Computed properties of ScB5N6 (R32)

ScB5N6 was built from AlB5N6 (R32; itself made from BN by substitution) by replacing Al by Sc.

Method
VASP relaxed the cell in PBE+D3(BJ), with PBE PAW potentials (B, N, Sc_sv), a 520 eV cutoff, Gaussian smearing of 0.1 eV.

Computing times, on virtual CPUs of a shared server
Method | k-points | One run
PBE+D3(BJ) (VASP) | 9×9×9 | 4.8 min on 2 CPUs
One run is the wall time to compute the 12-atom cell from scratch, at fixed geometry with those k-points, plus any analysis of its bands, orbitals and charges, which differs between methods.

A machine-learned potential finds that this structure, once disturbed, distorts and gains at least 180 meV per atom.

Properties
Property | PBE+D3(BJ)
Band gap (eV) | 2.26
Formation energy (eV/atom) | −0.995
Volume per atom (Å³) | 9.50
Harmonic-mean electron mass (m_e) | 0.691

In PBE+D3(BJ) the gap is indirect; the valence edge is mainly N p; the conduction edge is mainly B p and Sc d. The tight-binding model GFN1-xTB has no result, as it failed a test of convergence.

Structure
The crystal is trigonal (R32). Its primitive cell in POSCAR format:
ScB5N6
1.0
2.3119 -4.0044 0
4.6238 0 0
-2.3119 -1.3348 6.1564
B N Sc
5 6 1
Direct
0.6667 0.6666 0.9999
0.1671 0.3329 0.5
0.3333 0.3334 0.0001
0.8329 0 0.5
0.5 0.6671 0.5
0 0.5782 0
0.8344 0.6656 0.5
0.5782 0.4218 0
0.5 0.3344 0.5
0.4218 0 0
0.1656 0 0.5
0 0 0

Sc has 3 N at 1.95 Å; B has 3 N at 1.38 to 1.54 Å.